Relaxed structures: MgGeAs2

In MgGeAs2, every As atom was replaced by Sb or Bi. Each began in the structure of MgGeAs2, and the atoms and the lattice relaxed within its symmetry.

MgGeSb2 (I-42d), relaxed in r2SCAN (VASP):
{"group": "I-42d", "cell": {"a": 6.428, "c": 12.178}, "sites": [["Ge", "4b", 0, 0, 0.5], ["Mg", "4a", 0, 0, 0], ["Sb", "8d", 0.2287, 0.75, 0.625]]}

MgGeSb2 (I-42d), relaxed in N12 (VASP):
{"group": "I-42d", "cell": {"a": 6.392, "c": 12.102}, "sites": [["Ge", "4b", 0, 0, 0.5], ["Mg", "4a", 0, 0, 0], ["Sb", "8d", 0.2294, 0.75, 0.625]]}

MgGeBi2 (I-42d), relaxed in PBEsol (Quantum ESPRESSO):
{"group": "I-42d", "cell": {"a": 6.618, "c": 12.449}, "sites": [["Bi", "8d", 0.2317, 0.75, 0.625], ["Ge", "4b", 0, 0, 0.5], ["Mg", "4a", 0, 0, 0]]}

MgGeBi2 (I-42d), relaxed in N12 (VASP):
{"group": "I-42d", "cell": {"a": 6.634, "c": 12.547}, "sites": [["Bi", "8d", 0.2325, 0.75, 0.625], ["Ge", "4b", 0, 0, 0.5], ["Mg", "4a", 0, 0, 0]]}

MgGeBi2 (I-42d), relaxed in HSE06 (VASP):
{"group": "I-42d", "cell": {"a": 6.605, "c": 12.548}, "sites": [["Bi", "8d", 0.2318, 0.75, 0.625], ["Ge", "4b", 0, 0, 0.5], ["Mg", "4a", 0, 0, 0]]}
